Relaxed structures: Sn3N4

One point defect at a time was put into Sn3N4: N vacancy (site 1 of 2); N interstitial. The perfect cell has 28 atoms. Its lattice was held, and the atoms relaxed.

Sn3N4 (P63/m), relaxed in PBEsol (Quantum ESPRESSO):
{"group": "P6_3/m", "cell": {"a": 8.851, "c": 3.443}, "sites": [["N", "2d", "1/3", "2/3", 0.75], ["N", "6h", 0.0117, 0.6826, 0.25], ["Sn", "6h", 0.1545, 0.7463, 0.75]]}

Sn3N4 (P63/m), relaxed in PBE+D3 (SIESTA):
{"group": "P6_3/m", "cell": {"a": 8.969, "c": 3.494}, "sites": [["N", "2d", "1/3", "2/3", 0.75], ["N", "6h", 0.0082, 0.6759, 0.25], ["Sn", "6h", 0.1517, 0.7431, 0.75]]}

A neutral N vacancy (site 1 of 2) in Sn3N4 (P63/m), 28-atom cell, spin-polarized, relaxed in PBEsol (Quantum ESPRESSO):
{"group": "P-6", "cell": {"a": 8.851, "c": 6.886}, "sites": [["N", "1e", "2/3", "1/3", 0], ["N", "2h", "1/3", "2/3", 0.2512], ["N", "3j", 0.0213, 0.7123, 0], ["N", "3k", 0.0147, 0.7045, 0.5], ["N", "6l", 0.3501, 0.0174, 0.2521], ["Sn", "3j", 0.4048, 0.158, 0], ["Sn", "3k", 0.4241, 0.1678, 0.5], ["Sn", "6l", 0.1596, 0.7533, 0.2514]]}

A neutral N vacancy (site 1 of 2) in Sn3N4 (P63/m), 28-atom cell, spin-polarized, relaxed in PBE+D3 (SIESTA):
{"group": "P-6", "cell": {"a": 8.969, "c": 6.988}, "sites": [["N", "1e", "2/3", "1/3", 0], ["N", "2h", "1/3", "2/3", 0.2514], ["N", "3j", 0.0224, 0.7377, 0], ["N", "3k", 0.0149, 0.7286, 0.5], ["N", "6l", 0.37, 0.0119, 0.2511], ["Sn", "3j", 0.4043, 0.1552, 0], ["Sn", "3k", 0.4241, 0.1656, 0.5], ["Sn", "6l", 0.156, 0.75, 0.2512]]}

A neutral N interstitial in Sn3N4 (P63/m), 28-atom cell, relaxed in PBEsol (Quantum ESPRESSO):
29
Lattice="0 0 6.8857 8.8509 0 0 4.4255 7.6651 0" pbc="T T T"
N 8.768 0.339 0.372
N 3.121 0.289 0.913
Sn 5.241 0.917 0.916
Sn 2.483 2.549 0.918
Sn 4.875 4.767 0.916
N 11.642 5.073 0.914
N 4.514 2.783 0.993
N 8.762 0.348 1.485
Sn 8.23 3.265 2.494
N 5.711 5.454 2.626
N 5.97 0.15 2.655
N 10.325 2.827 2.663
N 8.742 5.277 2.658
Sn 10.709 5.73 2.67
Sn 7.342 6.727 2.651
N 2.725 0.158 4.358
Sn 5.95 1.332 4.359
Sn 2.43 2.206 4.362
N 4.417 2.7 4.424
N 7.434 2.746 4.355
Sn 4.901 4.683 4.358
N 11.786 5.359 4.358
N 8.746 5.279 6.011
Sn 10.712 5.736 6.047
N 5.985 0.157 6.069
N 10.321 2.817 6.061
N 5.717 5.445 6.093
Sn 7.342 6.726 6.064
Sn 8.229 3.271 6.219

A neutral N interstitial in Sn3N4 (P63/m), 28-atom cell, relaxed in PBE+D3 (SIESTA):
29
Lattice="0 0 6.9884 8.9691 0 0 4.4845 7.7674 0" pbc="T T T"
N 8.942 0.238 0.449
N 3.171 0.306 0.903
Sn 2.506 2.615 0.914
Sn 4.947 4.805 0.935
N 11.782 5.078 0.891
Sn 5.321 0.935 0.952
N 4.565 2.81 1.367
N 8.888 0.396 1.579
N 8.837 5.355 2.352
Sn 8.302 3.299 2.464
N 6.097 0.118 2.705
N 10.452 2.954 2.706
N 5.694 5.63 2.671
Sn 10.833 5.73 2.72
Sn 7.436 6.812 2.675
N 2.858 0.185 4.396
Sn 5.979 1.339 4.424
Sn 2.439 2.262 4.432
N 7.348 2.956 4.356
Sn 5.031 4.668 4.419
N 11.936 5.291 4.431
N 4.439 2.708 4.833
N 8.91 5.401 5.79
Sn 10.89 5.885 6.124
Sn 7.448 6.825 6.139
N 6.269 0.246 6.218
N 10.356 2.694 6.164
N 5.866 5.437 6.196
Sn 8.303 3.401 6.252
